Relaxed structures: InSn

In InSn, every Sn atom was replaced by Mg, Ge or Pb. Each began in the structure of InSn, and the atoms and the lattice relaxed within its symmetry.

InSn (P4/mmm), relaxed in TPSS (VASP):
{"group": "P4/mmm", "cell": {"a": 3.21, "c": 5.181}, "sites": [["In", "1a", 0, 0, 0], ["Sn", "1d", 0.5, 0.5, 0.5]]}

InSn (P4/mmm), relaxed in HISS (our DFT code):
{"group": "P4/mmm", "cell": {"a": 3.142, "c": 5.446}, "sites": [["In", "1a", 0, 0, 0], ["Sn", "1d", 0.5, 0.5, 0.5]]}

InSn (P4/mmm), relaxed in AM05 (SIESTA):
{"group": "P4/mmm", "cell": {"a": 3.2, "c": 5.162}, "sites": [["In", "1a", 0, 0, 0], ["Sn", "1d", 0.5, 0.5, 0.5]]}

InMg (P4/mmm), relaxed in r2SCAN (our DFT code):
{"group": "P4/mmm", "cell": {"a": 3.229, "c": 4.355}, "sites": [["In", "1a", 0, 0, 0], ["Mg", "1d", 0.5, 0.5, 0.5]]}

InMg (P4/mmm), relaxed in TPSS (VASP):
{"group": "P4/mmm", "cell": {"a": 3.256, "c": 4.328}, "sites": [["In", "1a", 0, 0, 0], ["Mg", "1d", 0.5, 0.5, 0.5]]}

InMg (P4/mmm), relaxed in HISS (our DFT code):
{"group": "P4/mmm", "cell": {"a": 3.254, "c": 4.318}, "sites": [["In", "1a", 0, 0, 0], ["Mg", "1d", 0.5, 0.5, 0.5]]}

InMg (P4/mmm), relaxed in HSE06 (our DFT code):
{"group": "P4/mmm", "cell": {"a": 3.266, "c": 4.32}, "sites": [["In", "1a", 0, 0, 0], ["Mg", "1d", 0.5, 0.5, 0.5]]}

InMg (P4/mmm), relaxed in AM05 (SIESTA):
{"group": "P4/mmm", "cell": {"a": 3.228, "c": 4.365}, "sites": [["In", "1a", 0, 0, 0], ["Mg", "1d", 0.5, 0.5, 0.5]]}

InGe (P4/mmm), unstable to distortion according to a learned potential, relaxed in r2SCAN (our DFT code):
{"group": "P4/mmm", "cell": {"a": 3.323, "c": 4.042}, "sites": [["Ge", "1d", 0.5, 0.5, 0.5], ["In", "1a", 0, 0, 0]]}

InGe (P4/mmm), unstable to distortion according to a learned potential, relaxed in PBEsol (our DFT code):
{"group": "P4/mmm", "cell": {"a": 3.277, "c": 4.058}, "sites": [["Ge", "1d", 0.5, 0.5, 0.5], ["In", "1a", 0, 0, 0]]}

InGe (P4/mmm), unstable to distortion according to a learned potential, relaxed in TPSS (VASP):
{"group": "P4/mmm", "cell": {"a": 3.309, "c": 4.088}, "sites": [["Ge", "1d", 0.5, 0.5, 0.5], ["In", "1a", 0, 0, 0]]}

InGe (P4/mmm), unstable to distortion according to a learned potential, relaxed in HISS (our DFT code):
{"group": "P4/mmm", "cell": {"a": 3.354, "c": 3.941}, "sites": [["Ge", "1d", 0.5, 0.5, 0.5], ["In", "1a", 0, 0, 0]]}

InGe (P4/mmm), unstable to distortion according to a learned potential, relaxed in HSE06 (our DFT code):
{"group": "P4/mmm", "cell": {"a": 3.37, "c": 3.953}, "sites": [["Ge", "1d", 0.5, 0.5, 0.5], ["In", "1a", 0, 0, 0]]}

InGe (P4/mmm), unstable to distortion according to a learned potential, relaxed in AM05 (SIESTA):
{"group": "P4/mmm", "cell": {"a": 3.281, "c": 4.103}, "sites": [["Ge", "1d", 0.5, 0.5, 0.5], ["In", "1a", 0, 0, 0]]}

InPb (P4/mmm), relaxed in r2SCAN (our DFT code):
{"group": "P4/mmm", "cell": {"a": 3.485, "c": 4.756}, "sites": [["In", "1a", 0, 0, 0], ["Pb", "1d", 0.5, 0.5, 0.5]]}

InPb (P4/mmm), relaxed in PBEsol (our DFT code):
{"group": "P4/mmm", "cell": {"a": 3.449, "c": 4.694}, "sites": [["In", "1a", 0, 0, 0], ["Pb", "1d", 0.5, 0.5, 0.5]]}

InPb (P4/mmm), relaxed in TPSS (VASP):
{"group": "P4/mmm", "cell": {"a": 3.476, "c": 4.732}, "sites": [["In", "1a", 0, 0, 0], ["Pb", "1d", 0.5, 0.5, 0.5]]}

InPb (P4/mmm), relaxed in HISS (our DFT code):
{"group": "P4/mmm", "cell": {"a": 3.52, "c": 4.663}, "sites": [["In", "1a", 0, 0, 0], ["Pb", "1d", 0.5, 0.5, 0.5]]}

InPb (P4/mmm), relaxed in AM05 (SIESTA):
{"group": "P4/mmm", "cell": {"a": 3.478, "c": 4.693}, "sites": [["In", "1a", 0, 0, 0], ["Pb", "1d", 0.5, 0.5, 0.5]]}

InPb (P4/mmm), held on the lattice of InSn, relaxed in r2SCAN (our DFT code):
{"group": "P4/mmm", "cell": {"a": 3.2, "c": 5.257}, "sites": [["In", "1a", 0, 0, 0], ["Pb", "1d", 0.5, 0.5, 0.5]]}

InPb (P4/mmm), held on the lattice of InSn, relaxed in PBEsol (our DFT code):
{"group": "P4/mmm", "cell": {"a": 3.181, "c": 5.159}, "sites": [["In", "1a", 0, 0, 0], ["Pb", "1d", 0.5, 0.5, 0.5]]}

InPb (P4/mmm), held on the lattice of InSn, relaxed in TPSS (VASP):
{"group": "P4/mmm", "cell": {"a": 3.21, "c": 5.182}, "sites": [["In", "1a", 0, 0, 0], ["Pb", "1d", 0.5, 0.5, 0.5]]}

InPb (P4/mmm), held on the lattice of InSn, relaxed in HISS (our DFT code):
{"group": "P4/mmm", "cell": {"a": 3.14, "c": 5.453}, "sites": [["In", "1a", 0, 0, 0], ["Pb", "1d", 0.5, 0.5, 0.5]]}

InPb (P4/mmm), held on the lattice of InSn, relaxed in HSE06 (our DFT code):
{"group": "P4/mmm", "cell": {"a": 3.155, "c": 5.457}, "sites": [["In", "1a", 0, 0, 0], ["Pb", "1d", 0.5, 0.5, 0.5]]}

InPb (P4/mmm), held on the lattice of InSn, relaxed in AM05 (SIESTA):
{"group": "P4/mmm", "cell": {"a": 3.2, "c": 5.163}, "sites": [["In", "1a", 0, 0, 0], ["Pb", "1d", 0.5, 0.5, 0.5]]}
